Relaxed structures: V2ZnN

One point defect at a time was put into V2ZnN: V vacancy; N-on-Zn antisite. The perfect cell has 32 atoms. Its lattice was held, and the atoms relaxed.

A neutral V vacancy in V2ZnN (P63/mmc), 32-atom cell, relaxed in r2SCAN:
{"group": "P3m1", "cell": {"a": 5.738, "c": 12.923}, "sites": [["N", "1b", "1/3", "2/3", 0.0008], ["N", "1b", "1/3", "2/3", 0.5024], ["N", "3d", 0.335, 0.1675, 0.9994], ["N", "3d", 0.3351, 0.1675, 0.5032], ["V", "1a", 0, 0, 0.918], ["V", "1c", "2/3", "1/3", 0.084], ["V", "1c", "2/3", "1/3", 0.4121], ["V", "3d", 0.0011, 0.5006, 0.916], ["V", "3d", 0.1633, 0.3265, 0.4204], ["V", "3d", 0.1661, 0.3322, 0.083], ["V", "3d", 0.5033, 0.0066, 0.5801], ["Zn", "1a", 0, 0, 0.2509], ["Zn", "1c", "2/3", "1/3", 0.7487], ["Zn", "3d", 0.0047, 0.5024, 0.2504], ["Zn", "3d", 0.1672, 0.3344, 0.7476]]}

A neutral V vacancy in V2ZnN (P63/mmc), 32-atom cell, relaxed in PBEsol:
{"group": "P3m1", "cell": {"a": 5.723, "c": 12.793}, "sites": [["N", "1b", "1/3", "2/3", 0.0002], ["N", "1b", "1/3", "2/3", 0.5022], ["N", "3d", 0.3319, 0.166, 0.5034], ["N", "3d", 0.3347, 0.1673, 0.9995], ["V", "1a", 0, 0, 0.9182], ["V", "1c", "2/3", "1/3", 0.0831], ["V", "1c", "2/3", "1/3", 0.4136], ["V", "3d", 0.0004, 0.5002, 0.9167], ["V", "3d", 0.1633, 0.3265, 0.4209], ["V", "3d", 0.1664, 0.3327, 0.0822], ["V", "3d", 0.5035, 0.0069, 0.5795], ["Zn", "1a", 0, 0, 0.2508], ["Zn", "1c", "2/3", "1/3", 0.7486], ["Zn", "3d", 0.0041, 0.502, 0.2506], ["Zn", "3d", 0.1664, 0.3328, 0.7473]]}

A neutral N-on-Zn antisite in V2ZnN (P63/mmc), 32-atom cell, relaxed in r2SCAN:
{"group": "P3m1", "cell": {"a": 5.738, "c": 12.923}, "sites": [["N", "1a", 0, 0, 0.1705], ["N", "1b", "1/3", "2/3", 0.0024], ["N", "1b", "1/3", "2/3", 0.5001], ["N", "3d", 0.3365, 0.1682, 0.0015], ["N", "3d", 0.3377, 0.1689, 0.5038], ["V", "1a", 0, 0, 0.5858], ["V", "1a", 0, 0, 0.9202], ["V", "1c", "2/3", "1/3", 0.085], ["V", "1c", "2/3", "1/3", 0.4145], ["V", "3d", 0.0013, 0.5006, 0.5865], ["V", "3d", 0.0027, 0.5014, 0.9209], ["V", "3d", 0.1584, 0.3169, 0.0896], ["V", "3d", 0.1643, 0.3287, 0.4217], ["Zn", "1c", "2/3", "1/3", 0.7534], ["Zn", "3d", 0.1659, 0.3318, 0.7532], ["Zn", "3d", 0.503, 0.006, 0.2546]]}

A neutral N-on-Zn antisite in V2ZnN (P63/mmc), 32-atom cell, relaxed in PBEsol:
{"group": "P3m1", "cell": {"a": 5.723, "c": 12.793}, "sites": [["N", "1a", 0, 0, 0.1733], ["N", "1b", "1/3", "2/3", 0.0033], ["N", "1b", "1/3", "2/3", 0.5005], ["N", "3d", 0.3361, 0.168, 0.0017], ["N", "3d", 0.3362, 0.1681, 0.503], ["V", "1a", 0, 0, 0.585], ["V", "1a", 0, 0, 0.9204], ["V", "1c", "2/3", "1/3", 0.0848], ["V", "1c", "2/3", "1/3", 0.416], ["V", "3d", 0.0005, 0.5003, 0.5855], ["V", "3d", 0.0031, 0.5015, 0.9218], ["V", "3d", 0.1579, 0.3157, 0.0898], ["V", "3d", 0.1655, 0.3311, 0.4213], ["Zn", "1c", "2/3", "1/3", 0.7535], ["Zn", "3d", 0.1662, 0.3324, 0.753], ["Zn", "3d", 0.5037, 0.0074, 0.2542]]}
